Relaxed structures: GaAl2N3

In GaAl2N3, every Ga atom was replaced by Sc or In. Each began in the structure of GaAl2N3, and the atoms and the lattice relaxed within its symmetry.

GaAl2N3 (P3m1), relaxed in PBE (GPAW):
{"group": "P3m1", "cell": {"a": 3.164, "c": 7.756}, "sites": [["Al", "1b", "1/3", "2/3", 0.9967], ["Al", "1c", "2/3", "1/3", 0.6704], ["Ga", "1a", 0, 0, 0.3326], ["N", "1a", 0, 0, 0.0745], ["N", "1b", "1/3", "2/3", 0.7501], ["N", "1c", "2/3", "1/3", 0.4258]]}

GaAl2N3 (P3m1), relaxed in TPSS (VASP):
{"group": "P3m1", "cell": {"a": 3.136, "c": 7.681}, "sites": [["Al", "1b", "1/3", "2/3", 0.9976], ["Al", "1c", "2/3", "1/3", 0.6696], ["Ga", "1a", 0, 0, 0.3327], ["N", "1a", 0, 0, 0.0763], ["N", "1b", "1/3", "2/3", 0.7501], ["N", "1c", "2/3", "1/3", 0.4237]]}

InAl2N3 (P3m1), relaxed in TPSS (VASP):
{"group": "P3m1", "cell": {"a": 3.241, "c": 8.077}, "sites": [["Al", "1b", "1/3", "2/3", 0.9865], ["Al", "1c", "2/3", "1/3", 0.6774], ["In", "1a", 0, 0, 0.3294], ["N", "1a", 0, 0, 0.0575], ["N", "1b", "1/3", "2/3", 0.7521], ["N", "1c", "2/3", "1/3", 0.4472]]}

InAl2N3 (P3m1), held on the lattice of GaAl2N3, relaxed in PBEsol (VASP):
{"group": "P3m1", "cell": {"a": 3.124, "c": 7.65}, "sites": [["Al", "1b", "1/3", "2/3", 0.9886], ["Al", "1c", "2/3", "1/3", 0.6798], ["In", "1a", 0, 0, 0.3285], ["N", "1a", 0, 0, 0.0569], ["N", "1b", "1/3", "2/3", 0.7505], ["N", "1c", "2/3", "1/3", 0.4458]]}

InAl2N3 (P3m1), held on the lattice of GaAl2N3, relaxed in PBE (GPAW):
{"group": "P3m1", "cell": {"a": 3.164, "c": 7.756}, "sites": [["Al", "1b", "1/3", "2/3", 0.9884], ["Al", "1c", "2/3", "1/3", 0.6792], ["In", "1a", 0, 0, 0.329], ["N", "1a", 0, 0, 0.0574], ["N", "1b", "1/3", "2/3", 0.7506], ["N", "1c", "2/3", "1/3", 0.4454]]}
